Relaxed structures: In3Al2P5

In In3Al2P5, a fraction x of the Al atoms was replaced by Ga. Every composition used one cell of 20 atoms with 4 of these sites, and the atoms and the lattice relaxed.

In3Al2P5 (Cm), relaxed in PBEsol (VASP):
{"group": "Cm", "cell": {"a": 6.99, "b": 4.047, "c": 16.647, "beta": 97.97}, "sites": [["Al", "2a", 0.1008, 0.5, 0.8019], ["Al", "2a", 0.3993, 0, 0.1973], ["In", "2a", 0.0002, 0, 0.0007], ["In", "2a", 0.2014, 0, 0.6051], ["In", "2a", 0.2992, 0.5, 0.3958], ["P", "2a", 0.0517, 0, 0.1552], ["P", "2a", 0.148, 0.5, 0.9447], ["P", "2a", 0.2533, 0, 0.7599], ["P", "2a", 0.3492, 0.5, 0.5492], ["P", "2a", 0.4471, 0, 0.3401]]}

In3Al2P5 (Cm), relaxed in SOGGA (VASP):
{"group": "Cm", "cell": {"a": 6.968, "b": 4.035, "c": 16.592, "beta": 97.97}, "sites": [["Al", "2a", 0.1008, 0.5, 0.8018], ["Al", "2a", 0.3992, 0, 0.1972], ["In", "2a", 0.0002, 0, 0.0007], ["In", "2a", 0.2014, 0, 0.6052], ["In", "2a", 0.2992, 0.5, 0.3959], ["P", "2a", 0.0517, 0, 0.1552], ["P", "2a", 0.148, 0.5, 0.9448], ["P", "2a", 0.2533, 0, 0.7599], ["P", "2a", 0.3492, 0.5, 0.5492], ["P", "2a", 0.4471, 0, 0.3401]]}

In3Al2P5 (Cm), relaxed in r2SCAN (VASP):
{"group": "Cm", "cell": {"a": 7.008, "b": 4.054, "c": 16.715, "beta": 97.98}, "sites": [["Al", "2a", 0.101, 0.5, 0.8023], ["Al", "2a", 0.3992, 0, 0.1976], ["In", "2a", 0.0002, 0, 0.0006], ["In", "2a", 0.2014, 0, 0.6052], ["In", "2a", 0.2989, 0.5, 0.3957], ["P", "2a", 0.0517, 0, 0.1553], ["P", "2a", 0.1481, 0.5, 0.9445], ["P", "2a", 0.2535, 0, 0.76], ["P", "2a", 0.3492, 0.5, 0.5491], ["P", "2a", 0.4468, 0, 0.3397]]}

In6Al3GaP10 (Pm), relaxed in SOGGA (VASP):
{"group": "Pm", "cell": {"a": 6.96, "b": 4.031, "c": 16.586, "beta": 97.95}, "sites": [["Al", "1a", 0.3993, 0, 0.1982], ["Al", "1a", 0.6006, 0, 0.8028], ["Al", "1b", 0.8993, 0.5, 0.198], ["Ga", "1b", 0.1008, 0.5, 0.8024], ["In", "1a", 0.2009, 0, 0.6043], ["In", "1a", 0.7985, 0, 0.3947], ["In", "1a", 0.9999, 0, 0.9992], ["In", "1b", 0.2986, 0.5, 0.3948], ["In", "1b", 0.4996, 0.5, 0.9993], ["In", "1b", 0.7007, 0.5, 0.6042], ["P", "1a", 0.1507, 0, 0.4509], ["P", "1a", 0.352, 0, 0.0553], ["P", "1a", 0.553, 0, 0.66], ["P", "1a", 0.7468, 0, 0.2401], ["P", "1a", 0.9488, 0, 0.8449], ["P", "1b", 0.0529, 0.5, 0.6599], ["P", "1b", 0.2468, 0.5, 0.2402], ["P", "1b", 0.4478, 0.5, 0.8449], ["P", "1b", 0.651, 0.5, 0.4509], ["P", "1b", 0.852, 0.5, 0.0552]]}

In6Al3GaP10 (Pm), relaxed in r2SCAN (VASP):
{"group": "Pm", "cell": {"a": 7.003, "b": 4.052, "c": 16.712, "beta": 97.97}, "sites": [["Al", "1a", 0.3989, 0, 0.1977], ["Al", "1a", 0.6006, 0, 0.8023], ["Al", "1b", 0.8989, 0.5, 0.1977], ["Ga", "1b", 0.1013, 0.5, 0.8021], ["In", "1a", 0.2011, 0, 0.6043], ["In", "1a", 0.7985, 0, 0.3947], ["In", "1a", 0, 0, 0.9994], ["In", "1b", 0.2985, 0.5, 0.3948], ["In", "1b", 0.4998, 0.5, 0.9995], ["In", "1b", 0.7007, 0.5, 0.6043], ["P", "1a", 0.1506, 0, 0.4509], ["P", "1a", 0.352, 0, 0.0556], ["P", "1a", 0.5531, 0, 0.6603], ["P", "1a", 0.7464, 0, 0.24], ["P", "1a", 0.9481, 0, 0.8451], ["P", "1b", 0.0529, 0.5, 0.6599], ["P", "1b", 0.2465, 0.5, 0.24], ["P", "1b", 0.4494, 0.5, 0.845], ["P", "1b", 0.6507, 0.5, 0.4509], ["P", "1b", 0.852, 0.5, 0.0556]]}

In3AlGaP5 (Pm), relaxed in PBEsol (VASP):
{"group": "Pm", "cell": {"a": 6.982, "b": 4.044, "c": 16.65, "beta": 97.95}, "sites": [["Al", "1a", 0.3988, 0, 0.198], ["Al", "1a", 0.6005, 0, 0.8026], ["Ga", "1b", 0.1009, 0.5, 0.8023], ["Ga", "1b", 0.8991, 0.5, 0.1976], ["In", "1a", 0.0001, 0, 0.9994], ["In", "1a", 0.2012, 0, 0.6043], ["In", "1a", 0.7986, 0, 0.3947], ["In", "1b", 0.2984, 0.5, 0.3949], ["In", "1b", 0.4995, 0.5, 0.9994], ["In", "1b", 0.7008, 0.5, 0.6041], ["P", "1a", 0.1507, 0, 0.451], ["P", "1a", 0.352, 0, 0.0554], ["P", "1a", 0.5532, 0, 0.66], ["P", "1a", 0.7468, 0, 0.2404], ["P", "1a", 0.9485, 0, 0.8451], ["P", "1b", 0.053, 0.5, 0.6598], ["P", "1b", 0.2466, 0.5, 0.2404], ["P", "1b", 0.4484, 0.5, 0.845], ["P", "1b", 0.6508, 0.5, 0.4508], ["P", "1b", 0.8519, 0.5, 0.0551]]}

In3AlGaP5 (Pm), relaxed in SOGGA (VASP):
{"group": "Pm", "cell": {"a": 6.957, "b": 4.03, "c": 16.592, "beta": 97.94}, "sites": [["Al", "1a", 0.3989, 0, 0.1982], ["Al", "1a", 0.6006, 0, 0.8028], ["Ga", "1b", 0.1008, 0.5, 0.8024], ["Ga", "1b", 0.8991, 0.5, 0.1976], ["In", "1a", 0, 0, 0.9993], ["In", "1a", 0.2011, 0, 0.6043], ["In", "1a", 0.7987, 0, 0.3946], ["In", "1b", 0.2983, 0.5, 0.3948], ["In", "1b", 0.4995, 0.5, 0.9993], ["In", "1b", 0.7008, 0.5, 0.604], ["P", "1a", 0.1507, 0, 0.451], ["P", "1a", 0.352, 0, 0.0554], ["P", "1a", 0.5532, 0, 0.66], ["P", "1a", 0.7472, 0, 0.2402], ["P", "1a", 0.9488, 0, 0.845], ["P", "1b", 0.053, 0.5, 0.66], ["P", "1b", 0.2462, 0.5, 0.2403], ["P", "1b", 0.448, 0.5, 0.8449], ["P", "1b", 0.6509, 0.5, 0.4507], ["P", "1b", 0.8519, 0.5, 0.0552]]}

In3AlGaP5 (Pm), relaxed in r2SCAN (VASP):
{"group": "Pm", "cell": {"a": 7.009, "b": 4.056, "c": 16.728, "beta": 97.96}, "sites": [["Al", "1a", 0.3989, 0, 0.1975], ["Al", "1a", 0.6005, 0, 0.8022], ["Ga", "1b", 0.1013, 0.5, 0.802], ["Ga", "1b", 0.8996, 0.5, 0.1973], ["In", "1a", 0.2011, 0, 0.6043], ["In", "1a", 0.7983, 0, 0.3949], ["In", "1a", 0.9999, 0, 0.9994], ["In", "1b", 0.2983, 0.5, 0.3949], ["In", "1b", 0.4993, 0.5, 0.9995], ["In", "1b", 0.7007, 0.5, 0.6043], ["P", "1a", 0.1505, 0, 0.4509], ["P", "1a", 0.3518, 0, 0.0556], ["P", "1a", 0.553, 0, 0.6603], ["P", "1a", 0.7463, 0, 0.2404], ["P", "1a", 0.948, 0, 0.8451], ["P", "1b", 0.053, 0.5, 0.6598], ["P", "1b", 0.2477, 0.5, 0.2403], ["P", "1b", 0.4494, 0.5, 0.845], ["P", "1b", 0.6506, 0.5, 0.451], ["P", "1b", 0.8518, 0.5, 0.0552]]}

In6AlGa3P10 (Pm), relaxed in SOGGA (VASP):
{"group": "Pm", "cell": {"a": 6.952, "b": 4.028, "c": 16.594, "beta": 97.93}, "sites": [["Al", "1a", 0.3988, 0, 0.198], ["Ga", "1a", 0.601, 0, 0.8023], ["Ga", "1b", 0.101, 0.5, 0.8024], ["Ga", "1b", 0.899, 0.5, 0.1977], ["In", "1a", 0.2011, 0, 0.6043], ["In", "1a", 0.7985, 0, 0.3946], ["In", "1a", 0.9997, 0, 0.9993], ["In", "1b", 0.2981, 0.5, 0.3947], ["In", "1b", 0.4995, 0.5, 0.9992], ["In", "1b", 0.701, 0.5, 0.6041], ["P", "1a", 0.1507, 0, 0.4511], ["P", "1a", 0.3519, 0, 0.0553], ["P", "1a", 0.5533, 0, 0.6599], ["P", "1a", 0.7471, 0, 0.2403], ["P", "1a", 0.9485, 0, 0.8451], ["P", "1b", 0.0532, 0.5, 0.6601], ["P", "1b", 0.2462, 0.5, 0.2403], ["P", "1b", 0.4488, 0.5, 0.8451], ["P", "1b", 0.6507, 0.5, 0.4509], ["P", "1b", 0.8518, 0.5, 0.0553]]}

In6AlGa3P10 (Pm), relaxed in r2SCAN (VASP):
{"group": "Pm", "cell": {"a": 7.012, "b": 4.059, "c": 16.742, "beta": 97.96}, "sites": [["Al", "1a", 0.3984, 0, 0.1975], ["Ga", "1a", 0.6025, 0, 0.8019], ["Ga", "1b", 0.1026, 0.5, 0.8019], ["Ga", "1b", 0.8991, 0.5, 0.1973], ["In", "1a", 0.2011, 0, 0.6043], ["In", "1a", 0.7973, 0, 0.3948], ["In", "1a", 0.9996, 0, 0.9995], ["In", "1b", 0.2972, 0.5, 0.3948], ["In", "1b", 0.4992, 0.5, 0.9996], ["In", "1b", 0.7011, 0.5, 0.6044], ["P", "1a", 0.1495, 0, 0.4509], ["P", "1a", 0.3516, 0, 0.0556], ["P", "1a", 0.5532, 0, 0.6599], ["P", "1a", 0.7459, 0, 0.2404], ["P", "1a", 0.9501, 0, 0.8453], ["P", "1b", 0.0533, 0.5, 0.6598], ["P", "1b", 0.2472, 0.5, 0.2403], ["P", "1b", 0.4501, 0.5, 0.8454], ["P", "1b", 0.6496, 0.5, 0.451], ["P", "1b", 0.8515, 0.5, 0.0552]]}

In3Ga2P5 (Cm), relaxed in PBEsol (VASP):
{"group": "Cm", "cell": {"a": 6.975, "b": 4.041, "c": 16.652, "beta": 97.94}, "sites": [["Ga", "2a", 0.1011, 0.5, 0.8025], ["Ga", "2a", 0.399, 0, 0.1978], ["In", "2a", 0.0003, 0, 0.0006], ["In", "2a", 0.2018, 0, 0.6052], ["In", "2a", 0.2989, 0.5, 0.3958], ["P", "2a", 0.0513, 0, 0.1548], ["P", "2a", 0.1482, 0.5, 0.9448], ["P", "2a", 0.2533, 0, 0.7594], ["P", "2a", 0.3495, 0.5, 0.549], ["P", "2a", 0.4467, 0, 0.3401]]}

In3Ga2P5 (Cm), relaxed in SOGGA (VASP):
{"group": "Cm", "cell": {"a": 6.948, "b": 4.026, "c": 16.594, "beta": 97.92}, "sites": [["Ga", "2a", 0.1011, 0.5, 0.8024], ["Ga", "2a", 0.399, 0, 0.1976], ["In", "2a", 0.0004, 0, 0.0007], ["In", "2a", 0.2019, 0, 0.6054], ["In", "2a", 0.2987, 0.5, 0.3958], ["P", "2a", 0.0514, 0, 0.1548], ["P", "2a", 0.1481, 0.5, 0.9447], ["P", "2a", 0.2534, 0, 0.7596], ["P", "2a", 0.3495, 0.5, 0.549], ["P", "2a", 0.4465, 0, 0.3399]]}

In3Ga2P5 (Cm), relaxed in r2SCAN (VASP):
{"group": "Cm", "cell": {"a": 6.997, "b": 4.05, "c": 16.716, "beta": 97.96}, "sites": [["Ga", "2a", 0.1004, 0.5, 0.8028], ["Ga", "2a", 0.399, 0, 0.1981], ["In", "2a", 0.0004, 0, 0.0005], ["In", "2a", 0.202, 0, 0.6051], ["In", "2a", 0.2992, 0.5, 0.3957], ["P", "2a", 0.0512, 0, 0.1547], ["P", "2a", 0.1483, 0.5, 0.9448], ["P", "2a", 0.2527, 0, 0.7594], ["P", "2a", 0.3498, 0.5, 0.549], ["P", "2a", 0.4471, 0, 0.3401]]}
